Relaxed structures: Ga5AlSb6

One point defect at a time was put into Ga5AlSb6: Sb-on-Ga antisite (site 1 of 3); Ga vacancy (site 3 of 3). The perfect cell has 24 atoms. Its lattice was held, and the atoms relaxed.

Ga5AlSb6 (P2), relaxed in r2SCAN (VASP):
{"group": "P2", "cell": {"a": 6.142, "b": 6.145, "c": 9.71, "beta": 108.44}, "sites": [["Al", "1a", 0, 0.9999, 0], ["Ga", "1c", 0.5, 0.4999, 0], ["Ga", "2e", 0.1673, 0.5, 0.334], ["Ga", "2e", 0.3329, 0.0001, 0.6664], ["Sb", "1b", 0, 0.7505, 0.5], ["Sb", "1d", 0.5, 0.2492, 0.5], ["Sb", "2e", 0.167, 0.2511, 0.8327], ["Sb", "2e", 0.3347, 0.7491, 0.1673]]}

Ga5AlSb6 (started in P2), relaxed in PBE (GPAW) (doubtful: it relaxed to a cell whose proportions differ from the given one's by over 8%):
{"group": "C222", "cell": {"a": 6.212, "b": 18.634, "c": 6.212}, "sites": [["Al", "2a", 0, 0, 0], ["Ga", "2c", 0, 0.5, 0.5], ["Ga", "4g", 0, 0.3333, 0], ["Ga", "4h", 0, 0.1668, 0.5], ["Sb", "4k", 0.25, 0.25, 0.7504], ["Sb", "8l", 0.2498, 0.4166, 0.2502]]}

A neutral Sb-on-Ga antisite (site 1 of 3) in Ga5AlSb6 (P2), 24-atom cell, relaxed in r2SCAN (VASP):
24
Lattice="6.1424 0 6.145 -6.1424 0 6.145 3.0712 -9.2118 0" pbc="T T T"
Sb 1.42 -4.707 1.691
Ga 6.136 -9.144 3.13
Ga 3.077 -6.204 3.124
Ga 0.012 -2.986 3.069
Sb -1.37 -4.727 4.462
Sb 1.539 -7.749 4.625
Sb 4.574 -4.616 4.624
Sb 1.564 -1.528 4.613
Al 9.173 -9.172 6.149
Ga 6.107 -6.108 6.146
Sb -3.064 -3.072 6.126
Ga 3.069 -3.068 6.141
Al 0.031 -0.029 6.149
Ga 0.047 -6.192 6.152
Sb 4.607 -7.666 7.643
Sb -1.531 -7.675 7.681
Sb 1.551 -4.618 7.655
Sb 4.59 -1.529 7.67
Sb -1.415 -1.431 7.859
Ga 6.139 -9.178 9.165
Ga 3.07 -6.16 9.176
Ga -0.013 -3.18 9.213
Sb 1.373 -1.418 10.585
Sb 1.525 -7.597 10.778

A neutral Sb-on-Ga antisite (site 1 of 3) in Ga5AlSb6 (P2), 24-atom cell, relaxed in PBE (GPAW) (doubtful: it relaxed to a cell whose proportions differ from the given one's by over 8%):
24
Lattice="6.212 0 6.2119 -6.212 0 6.2119 3.106 -9.3172 0" pbc="T T T"
Sb 1.434 -4.764 1.706
Ga 0.01 -3.017 3.102
Ga 6.198 -9.252 3.162
Ga 3.117 -6.274 3.153
Sb -1.401 -4.774 4.518
Sb 1.562 -7.832 4.681
Sb 4.631 -4.667 4.671
Sb 1.577 -1.545 4.671
Al 9.28 -9.278 6.214
Ga 0.045 -6.255 6.219
Ga 6.175 -6.188 6.208
Sb -3.105 -3.106 6.204
Ga 3.106 -3.106 6.206
Al 0.031 -0.027 6.215
Sb 4.656 -7.762 7.726
Sb 1.57 -4.668 7.741
Sb 4.646 -1.542 7.743
Sb -1.55 -7.767 7.756
Sb -1.437 -1.444 7.931
Ga 6.218 -9.282 9.268
Ga 3.101 -6.237 9.276
Ga -0.01 -3.202 9.313
Sb 1.403 -1.435 10.717
Sb 1.545 -7.7 10.896

A neutral Ga vacancy (site 3 of 3) in Ga5AlSb6 (P2), 24-atom cell, relaxed in r2SCAN (VASP):
23
Lattice="6.1424 0 6.145 -6.1424 0 6.145 3.0712 -9.2118 0" pbc="T T T"
Sb 1.547 -4.618 1.527
Ga 3.119 -6.128 3.096
Ga -0.001 -3.074 3.071
Sb 4.696 -4.473 4.509
Sb 1.529 -7.672 4.64
Sb -1.541 -4.608 4.617
Sb 1.548 -1.536 4.605
Ga 6.114 -6.089 6.098
Ga 3.065 -3.104 6.15
Ga -3.066 -3.039 6.148
Ga 0.034 -6.082 6.197
Al -0.031 -0.058 6.196
Sb -1.507 -7.693 7.666
Sb 4.589 -7.647 7.67
Sb 4.593 -1.526 7.679
Sb 1.425 -4.448 7.792
Sb -1.435 -1.7 7.805
Ga 3.021 -6.082 9.19
Ga -3.019 -0.05 9.188
Ga 3.02 -0.012 9.242
Sb 1.449 -1.685 10.634
Sb 1.531 -7.669 10.743
Al 0.032 -0.049 12.236

A neutral Ga vacancy (site 3 of 3) in Ga5AlSb6 (P2), 24-atom cell, relaxed in PBE (GPAW) (doubtful: it relaxed to a cell whose proportions differ from the given one's by over 8%):
23
Lattice="6.212 0 6.2119 -6.212 0 6.2119 3.106 -9.3172 0" pbc="T T T"
Sb 1.572 -4.668 1.54
Ga 3.164 -6.2 3.137
Ga 0 -3.108 3.106
Sb 4.785 -4.501 4.516
Sb 1.552 -7.765 4.7
Sb -1.567 -4.657 4.669
Sb 1.569 -1.553 4.664
Ga 6.177 -6.153 6.157
Ga 3.101 -3.172 6.216
Ga -3.1 -3.037 6.217
Ga 0.032 -6.151 6.267
Al -0.03 -0.062 6.268
Sb -1.528 -7.796 7.743
Sb 4.635 -7.732 7.747
Sb 4.641 -1.544 7.754
Sb 1.399 -4.476 7.91
Sb -1.404 -1.737 7.92
Ga 3.04 -6.146 9.285
Ga -3.041 -0.057 9.284
Ga 3.047 -0.011 9.35
Sb 1.43 -1.717 10.72
Sb 1.553 -7.763 10.868
Al 0.033 -0.058 12.366
